Computed properties of Sc3AlGaN5 (Cmcm)

This crystal was derived from Sc3In2N5 (I4/mmm; itself made from ScN by substitution) by replacing In by Ga, then replacing 50% of the Ga by Al in an ordered pattern.

We optimised the atoms and lattice with plane-wave r2SCAN in our DFT code, keeping the symmetry. We then ran the hybrid r2SCANh (our DFT code) on the result. For comparison we relaxed it with PBE (our DFT code).

Computing times, on virtual CPUs of a shared Intel Xeon (Granite Rapids) server
Method | k-points | One run
r2SCAN (our DFT code) | 5×5×5 | 2.3 min on 1 CPU
r2SCAN (VASP) | 5×5×5 | not given
PBE (our DFT code) | 5×5×5 | 87 s on 1 CPU
mBJ (VASP) | 5×5×5 | not given
r2SCANh (our DFT code) | 3×3×3 | 4.9 min on 2 CPUs
One run is the wall time to compute the 20-atom cell from scratch, at fixed geometry with those k-points, plus any analysis of its bands, orbitals and charges, which differs between methods.

In r2SCAN, the conduction edge lies off the points of symmetry and was only roughly located, which at times puts the electron mass 10% or more off.

Property | r2SCAN | r2SCANh | PBE
Band gap (eV) | 0.76 | 1.40 | 0.41
Formation energy (eV/atom) | −1.528 | n/a | −1.270
Volume per atom (Å³) | 10.50 | n/a | 10.69
Harmonic-mean electron mass (m_e) | 0.281 | n/a | 0.249
Harmonic-mean hole mass (m_e) | 0.35 | n/a | 0.32

In r2SCAN the gap is nearly direct in this ordered cell; the valence edge is mainly N p; the conduction edge is mainly Sc d.

At 0 K, the machine-learned potential PET-OMAD-S finds no imaginary vibration in a supercell of 80 atoms.

The crystal is orthorhombic (Cmcm). Its primitive cell in extended XYZ format, in Å:
20
Lattice="-3.1015 3.1015 0 -3.1014 -3.1014 0 1.5507 1.5507 10.9181" pbc="T T T"
N -1.551 1.551 4.247
N -1.551 -1.551 4.329
N 0 0 2.17
N -3.101 0 2.165
N 0 0 10.803
N -1.551 1.551 0.115
N -1.551 1.551 8.749
N -1.551 -1.551 8.753
N 0 0 6.671
N -3.101 0 6.589
Sc -1.551 1.551 6.613
Sc -1.551 -1.551 6.612
Sc 0 0 4.305
Sc -3.101 0 4.306
Sc 0 0 0
Sc -1.551 1.551 10.918
Al -1.551 1.551 2.162
Al 0 0 8.756
Ga -1.551 -1.551 2.18
Ga -3.101 0 8.738